Relaxed structures: Hf3WC4

Films of Hf3WC4 with (010) faces were cut to different thicknesses. Each has the bulk's composition, and bare surfaces. Indices refer to the conventional cell of the ordered crystal (C2/m). On the cubic axes of the simpler crystal in which Hf and W aren't told apart, (010) is of the type {110}. The in-plane lattice was held at the bulk's, and all atoms relaxed.

Hf3WC4 (C2/m), relaxed in PBEsol:
{"group": "C2/m", "cell": {"a": 10.633, "b": 3.198, "c": 5.537, "beta": 100.11}, "sites": [["C", "4i", 0.12, 0.5, 0.8813], ["C", "4i", 0.1224, 0, 0.3655], ["Hf", "2d", 0, 0.5, 0.5], ["Hf", "4i", 0.2472, 0, 0.7506], ["W", "2a", 0, 0, 0]]}

The (010) surface of Hf3WC4 (C2/m), 4.8 Å film, relaxed in r2SCAN:
24
Lattice="5.5713 0.0003 0 -1.8771 10.5318 0 0 0 16.1979" pbc="T T F"
C 3.003 4.121 6.415
C 0.691 6.411 6.415
Hf 2.786 0 6.573
C 4.679 1.273 6.583
Hf 0.823 2.605 6.575
Hf 2.872 7.927 6.575
C -0.985 9.259 6.583
W -0.939 5.266 6.79
W 0 0 8.099
C 1.798 1.297 8.099
Hf 3.662 2.623 8.099
C 0.002 3.913 8.099
Hf 1.847 5.266 8.099
C 3.692 6.619 8.099
Hf 0.032 7.91 8.099
C 1.897 9.235 8.099
W -0.939 5.266 9.408
Hf 2.786 0 9.625
C 4.679 1.273 9.615
Hf 0.823 2.605 9.623
Hf 2.872 7.927 9.623
C -0.985 9.259 9.615
C 3.003 4.121 9.783
C 0.691 6.411 9.783

The (010) surface of Hf3WC4 (C2/m), 4.8 Å film, relaxed in PBEsol:
24
Lattice="5.5372 0 0 -1.8662 10.4679 0 0 0 16.1979" pbc="T T F"
C 2.967 4.077 6.427
C 0.704 6.391 6.427
Hf 2.769 0 6.579
C 4.655 1.262 6.586
Hf 0.835 2.606 6.582
Hf 2.836 7.862 6.582
C -0.984 9.206 6.586
W -0.933 5.234 6.78
W 0 0 8.099
C 1.79 1.287 8.099
Hf 3.644 2.603 8.099
C -0.007 3.903 8.099
Hf 1.835 5.234 8.099
C 3.678 6.565 8.099
Hf 0.027 7.865 8.099
C 1.881 9.181 8.099
W -0.933 5.234 9.418
Hf 2.769 0 9.619
C 4.655 1.262 9.612
Hf 0.835 2.606 9.616
Hf 2.836 7.862 9.616
C -0.984 9.206 9.612
C 2.967 4.077 9.771
C 0.704 6.391 9.771

The (010) surface of Hf3WC4 (C2/m), 6.4 Å film, relaxed in r2SCAN:
32
Lattice="5.5713 0.0003 0 -1.8771 10.5318 0 0 0 17.7969" pbc="T T F"
Hf 2.786 0 6.515
C 4.7 1.288 6.532
C 3.012 4.142 6.521
C 0.682 6.391 6.521
C -1.006 9.244 6.532
Hf 0.875 2.652 6.577
Hf 2.82 7.881 6.577
W -0.939 5.266 6.976
W 0 0 7.843
C 1.822 1.296 7.945
C 1.872 9.236 7.945
Hf 3.699 2.616 8.02
Hf -0.005 7.916 8.02
C 0.025 3.908 8.118
Hf 1.847 5.266 8.094
C 3.669 6.624 8.118
Hf 2.786 0 9.703
C 4.608 1.358 9.679
C -0.914 9.174 9.679
Hf 0.934 2.65 9.776
Hf 2.76 7.882 9.776
C 2.811 3.97 9.852
C 0.883 6.562 9.852
W -0.939 5.266 9.954
W 0 0 10.821
Hf 3.758 2.615 11.22
Hf -0.064 7.917 11.22
C 1.621 1.125 11.276
C -0.068 3.978 11.264
Hf 1.847 5.266 11.282
C 3.762 6.554 11.264
C 2.073 9.407 11.276

The (010) surface of Hf3WC4 (C2/m), 6.4 Å film, relaxed in PBEsol:
32
Lattice="5.5372 0 0 -1.8662 10.4679 0 0 0 17.7969" pbc="T T F"
Hf 2.769 0 6.537
C 4.665 1.281 6.543
C 2.978 4.109 6.519
C 0.693 6.359 6.519
C -0.994 9.187 6.543
Hf 0.868 2.644 6.594
Hf 2.803 7.824 6.594
W -0.933 5.234 6.964
W 0 0 7.872
C 1.808 1.289 7.969
Hf 3.672 2.601 8.034
Hf -0.001 7.866 8.034
C 1.863 9.179 7.969
C 0.012 3.898 8.136
Hf 1.835 5.234 8.103
C 3.659 6.57 8.136
Hf 2.769 0 9.694
C 4.592 1.336 9.661
C -0.921 9.132 9.661
Hf 0.932 2.633 9.763
C 2.796 3.945 9.828
C 0.875 6.523 9.828
Hf 2.739 7.835 9.763
W -0.933 5.234 9.925
W 0 0 10.833
Hf 3.736 2.59 11.203
Hf -0.065 7.878 11.203
C 1.626 1.125 11.278
C -0.061 3.953 11.254
Hf 1.835 5.234 11.26
C 3.732 6.514 11.254
C 2.045 9.343 11.278

The (010) surface of Hf3WC4 (C2/m), 8.0 Å film, relaxed in r2SCAN:
40
Lattice="5.5713 0.0003 0 -1.8771 10.5318 0 0 0 19.3959" pbc="T T F"
C 3.013 4.121 6.439
C 0.681 6.412 6.439
Hf 2.786 0 6.556
C 4.699 1.272 6.564
Hf 0.846 2.661 6.579
Hf 2.849 7.871 6.579
C -1.005 9.26 6.564
W -0.939 5.266 6.862
W 0 0 7.885
C 1.81 1.297 7.983
C 1.884 9.235 7.983
Hf 3.685 2.616 8.063
C -0.019 3.952 8.101
Hf 1.847 5.266 8.069
C 3.714 6.58 8.101
Hf 0.009 7.916 8.063
Hf 2.786 0 9.698
C 4.65 1.288 9.698
Hf 0.91 2.599 9.698
C 2.802 3.98 9.698
W -0.939 5.266 9.698
C 0.893 6.552 9.698
Hf 2.784 7.934 9.698
C -0.956 9.244 9.698
Hf 3.685 2.616 11.333
C -0.019 3.952 11.295
Hf 1.847 5.266 11.327
C 3.714 6.58 11.295
Hf 0.009 7.916 11.333
C 1.81 1.297 11.413
C 1.884 9.235 11.413
W 0 0 11.51
W -0.939 5.266 12.534
Hf 2.786 0 12.84
C 4.699 1.272 12.832
Hf 0.846 2.661 12.817
Hf 2.849 7.871 12.817
C -1.005 9.26 12.832
C 3.013 4.121 12.957
C 0.681 6.412 12.957

The (010) surface of Hf3WC4 (C2/m), 8.0 Å film, relaxed in PBEsol:
40
Lattice="5.5372 0 0 -1.8662 10.4679 0 0 0 19.3959" pbc="T T F"
C 2.98 4.082 6.457
C 0.691 6.386 6.457
Hf 2.769 0 6.575
C 4.668 1.263 6.581
Hf 0.849 2.646 6.598
Hf 2.822 7.822 6.598
C -0.997 9.205 6.581
W -0.933 5.234 6.866
W 0 0 7.931
C 1.802 1.287 8.007
C 1.869 9.181 8.007
Hf 3.664 2.597 8.075
C -0.022 3.932 8.114
Hf 1.835 5.234 8.078
C 3.693 6.536 8.114
Hf 0.007 7.871 8.075
Hf 2.769 0 9.698
C 4.631 1.271 9.698
Hf 0.911 2.589 9.698
C 2.788 3.956 9.698
W -0.933 5.234 9.698
C 0.883 6.512 9.698
Hf 2.76 7.879 9.698
C -0.96 9.196 9.698
Hf 3.664 2.597 11.321
C -0.022 3.932 11.282
Hf 1.835 5.234 11.318
C 3.693 6.536 11.282
Hf 0.007 7.871 11.321
C 1.802 1.287 11.389
C 1.869 9.181 11.389
W 0 0 11.465
W -0.933 5.234 12.53
Hf 2.769 0 12.821
C 4.668 1.263 12.815
Hf 0.849 2.646 12.798
Hf 2.822 7.822 12.798
C -0.997 9.205 12.815
C 2.98 4.082 12.939
C 0.691 6.386 12.939
